Computed properties of MnCo2Al3 (Cmmm)

MnCo2Al3 was built from MnFe2Ga3 (Cmmm) by replacing Ga by Al, then replacing Fe by Co.

Method
The geometry is from r2SCAN (our DFT code, 500 eV cutoff) under symmetry constraints. Values from the hybrid HSE06 (our DFT code) and PBEsol (our DFT code) follow a separate relaxation.

Computing times, on virtual CPUs of a shared AMD EPYC server
Method | k-points | One run
r2SCAN (our DFT code) | 8×8×4 | 1.7 min on 1 CPU
PBEsol (our DFT code) | 8×8×4 | 64 s on 1 CPU
MS1 (VASP) | 8×8×4 | not given
r2SCAN (our DFT code, second run) | 8×8×4 | 59 s on 1 CPU
HISS (our DFT code) | 8×8×4 | 57 s on 12 CPUs
HSE06 (our DFT code) | 8×8×4 | 51 s on 12 CPUs
PBEsol+DMFT (w2dynamics) | 12×10×10 | not given
One run is the wall time to compute the 12-atom cell from scratch, at fixed geometry with those k-points, plus any analysis of its bands, orbitals and charges, which differs between methods. DMFT's k-points and times are for primitive cells, which can have fewer atoms, and one run covers its bands and all the iterations of its loop.

The cell's proportions changed by 34% as it relaxed. r2SCAN tends to overstate a metal's moments. The formation energy's elemental references include antiferromagnetic fcc Mn. HSE06 tends to make a metal's bands too wide and its moments too large, so a GGA is often nearer to measurement. The density of states is a broadened average over interpolated bands, and can be 20% or more from the value at the Fermi level itself. Bulk MnCo2Al3 was computed with one antiparallel order, which can lower its symmetry. At its relaxed geometry under PBEsol, the parallel order ends about 170 meV per magnetic atom lower, so the moment, gap and stability given are not the ground state's. That test may not hold for r2SCAN, which finds much larger moments.

Structure
data_MnCo2Al3
_symmetry_space_group_name_H-M 'Cmmm'
_symmetry_Int_Tables_number 65
_cell_length_a 4.131
_cell_length_b 12.401
_cell_length_c 2.867
_cell_angle_alpha 90
_cell_angle_beta 90
_cell_angle_gamma 90
loop_
_atom_site_label
_atom_site_fract_x
_atom_site_fract_y
_atom_site_fract_z
Mn1 0 0 0
Co1 0 0.3387 0
Al1 0 0.5 0.5
Al2 0 0.1762 0.5

Properties
Formation energy (eV/atom): r2SCAN gives −0.409, HSE06 gives −0.314, PBEsol gives −0.442
Volume per atom (Å³): r2SCAN gives 12.24, HSE06 gives 12.65, PBEsol gives 11.52
Density of states within 0.4 eV of E_F (states/eV per atom): r2SCAN gives 0.42, HSE06 gives 0.26, PBEsol gives 0.82

It has no band gap in r2SCAN, and the states at the Fermi level are mainly Co d and Mn d. It has none in HISS or HSE06 either. The machine-learned potential SevenNet-l3i5 has no result, as it relaxes the parent to another structure. Dynamical mean-field theory (PBEsol+DMFT in w2dynamics; U = 7.3 eV and J = 0.88 eV on Co d; U = 6 eV and J = 0.76 eV on Mn d) describes the paramagnet at 600 K. Such results depend on U and J. The paramagnet is a metal whose quasiparticles are damped, so its mass enhancement is rough. It has a mass enhancement of 3.0 and unscreened d moments of up to 2.0 μB.